Relaxed structures: Ag8S

In Ag8S, every Ag atom was replaced by Li or Au. Each began in the structure of Ag8S, and the atoms and the lattice relaxed within its symmetry.

Ag8S (Immm), unstable to distortion according to a learned potential, relaxed in PBEsol (GPAW):
{"group": "Immm", "cell": {"a": 5.885, "b": 7.243, "c": 7.779}, "sites": [["Ag", "4g", 0, 0.2092, 0], ["Ag", "4h", 0, 0.3226, 0.5], ["Ag", "8m", 0.2348, 0.5, 0.239], ["S", "2c", 0, 0, 0.5]]}

Li8S (Immm), held on the lattice of Ag8S, relaxed in PBEsol (GPAW):
{"group": "Immm", "cell": {"a": 5.885, "b": 7.243, "c": 7.779}, "sites": [["Li", "4g", 0, 0.2619, 0], ["Li", "4h", 0, 0.3119, 0.5], ["Li", "8m", 0.2322, 0, 0.2609], ["S", "2c", 0, 0, 0.5]]}
